Crystal record: Ti2VNi (P4/mmm)

This crystal was derived from Ti2NbNi (P4/mmm) by replacing Nb by Mo, then replacing Mo by V.

We optimised the atoms and lattice with plane-wave r2SCAN in our DFT code, keeping the symmetry. We then ran RPA@r2SCAN (VASP) on the result. For comparison we relaxed it with the hybrid HSE06 (our DFT code) and PBEsol (our DFT code).

Computing times, on virtual CPUs of a shared AMD EPYC server
Method | k-points | One run
r2SCAN (our DFT code) | 12×12×7 | 43 s on 1 CPU
PBEsol (our DFT code) | 12×12×7 | 24 s on 1 CPU
r2SCAN+rVV10 (our DFT code) | 12×12×7 | 56 s on 1 CPU
OFR2 (VASP) | 12×12×7 | not given
HSE06 (our DFT code) | 10×10×6 | 36 s on 4 CPUs
RPA@r2SCAN (VASP) | n/a | not given
One run is the wall time to compute the 4-atom cell from scratch, at fixed geometry with those k-points, plus any analysis of its bands, orbitals and charges, which differs between methods. The RPA's time for a cell covers about twenty starts of its program, on the primitive cell and several k-meshes, which count as one run.

The properties listed below are for a state with no moment on Ni. The RPA's numerical error is about 5 meV per atom in a crystal with a clear gap and 15 in one without, or at times three times that, so it doesn't resolve smaller differences. Its formation energies count from magnetic elements whose own energies can be 0.1 to 0.2 eV per atom off. The Fermi velocity is from interpolated bands, which at times puts it 10 to 20% too low. HSE06 tends to make a metal's bands too wide and its moments too large, so a GGA is often nearer to measurement. The density of states is a broadened average over interpolated bands, and can be 20% or more from the value at the Fermi level itself.

Property | r2SCAN | HSE06 | PBEsol | RPA@r2SCAN
Formation energy (eV/atom) | −0.186 | −0.155 | −0.208 | −0.163
Volume per atom (Å³) | 14.10 | 14.03 | 13.75 | n/a
Bulk modulus (GPa) | n/a | n/a | 162 | n/a
Density of states at E_F (states/eV per atom) | 1.09 | 0.78 | 1.11 | n/a
Shear modulus (GPa) | n/a | n/a | 46 | n/a
Highest phonon at Γ (cm⁻¹) | 294 | 308 | 288 | n/a
Mean Fermi velocity (10⁵ m/s) | 3.2 | 4.2 | 3.0 | n/a

It has no band gap in r2SCAN, and the states at the Fermi level are mainly Ti d and V d. It has none in HSE06 either. The machine-learned potential PET-OMat-S disagrees on the shear modulus, giving 30 GPa.

At 0 K, r2SCAN finds no imaginary vibration at the zone centre, though HSE06 finds it unstable against strain.

The crystal is tetragonal (P4/mmm). Its primitive cell in fractional coordinates:
a, b, c = 3.022, 3.022, 6.175 Å; α, β, γ = 90°, 90°, 90°
Ti 0 0 0.2546
Ti 0 0 0.7454
Ni 0.5 0.5 0.5
V 0.5 0.5 0